Relaxed structures: NbSeTe

In NbSeTe, one Se atom in 12 (site 1 of 2) was replaced by As or Bi. All runs used one cell of 36 atoms, in which the atoms and the lattice relaxed.

NbSeTe (P-6m2), relaxed in PBE+D3(BJ) (VASP):
{"group": "P-6m2", "cell": {"a": 3.5, "c": 26.304}, "sites": [["Nb", "1e", "2/3", "1/3", 0], ["Nb", "1f", "2/3", "1/3", 0.5], ["Nb", "2g", 0, 0, 0.2489], ["Se", "2g", 0, 0, 0.4372], ["Se", "2i", "2/3", "1/3", 0.1874], ["Te", "2g", 0, 0, 0.0728], ["Te", "2i", "2/3", "1/3", 0.3223]]}

As substituting for Se (site 1 of 2) in NbSeTe (P-6m2), 1 in 12, relaxed in PBE+D3(BJ) (VASP):
{"group": "P31m", "cell": {"a": 6.066, "c": 26.258}, "sites": [["As", "1a", 0, 0, 0.0606], ["Nb", "1a", 0, 0, 0.2499], ["Nb", "1a", 0, 0, 0.75], ["Nb", "2b", "1/3", "2/3", 0.2495], ["Nb", "2b", "1/3", "2/3", 0.7502], ["Nb", "3c", 0, 0.662, 0.0021], ["Nb", "3c", 0, 0.6667, 0.4988], ["Se", "1a", 0, 0, 0.4372], ["Se", "2b", "1/3", "2/3", 0.0638], ["Se", "2b", "1/3", "2/3", 0.4372], ["Se", "3c", 0, 0.6665, 0.6872], ["Se", "3c", 0, 0.6671, 0.813], ["Te", "1a", 0, 0, 0.5722], ["Te", "1a", 0, 0, 0.929], ["Te", "2b", "1/3", "2/3", 0.5722], ["Te", "2b", "1/3", "2/3", 0.9272], ["Te", "3c", 0, 0.6663, 0.3225], ["Te", "3c", 0, 0.668, 0.1767]]}

Bi substituting for Se (site 1 of 2) in NbSeTe (P-6m2), 1 in 12, relaxed in PBE+D3(BJ) (VASP):
{"group": "P31m", "cell": {"a": 6.052, "c": 26.526}, "sites": [["Bi", "1a", 0, 0, 0.0783], ["Nb", "1a", 0, 0, 0.252], ["Nb", "1a", 0, 0, 0.7482], ["Nb", "2b", "1/3", "2/3", 0.2526], ["Nb", "2b", "1/3", "2/3", 0.7485], ["Nb", "3c", 0, 0.6597, 0.9967], ["Nb", "3c", 0, 0.6668, 0.4993], ["Se", "1a", 0, 0, 0.4383], ["Se", "2b", "1/3", "2/3", 0.0598], ["Se", "2b", "1/3", "2/3", 0.4383], ["Se", "3c", 0, 0.6664, 0.6861], ["Se", "3c", 0, 0.6673, 0.8109], ["Te", "1a", 0, 0, 0.5722], ["Te", "1a", 0, 0, 0.9265], ["Te", "2b", "1/3", "2/3", 0.5721], ["Te", "2b", "1/3", "2/3", 0.9235], ["Te", "3c", 0, 0.6657, 0.1807], ["Te", "3c", 0, 0.6671, 0.3246]]}
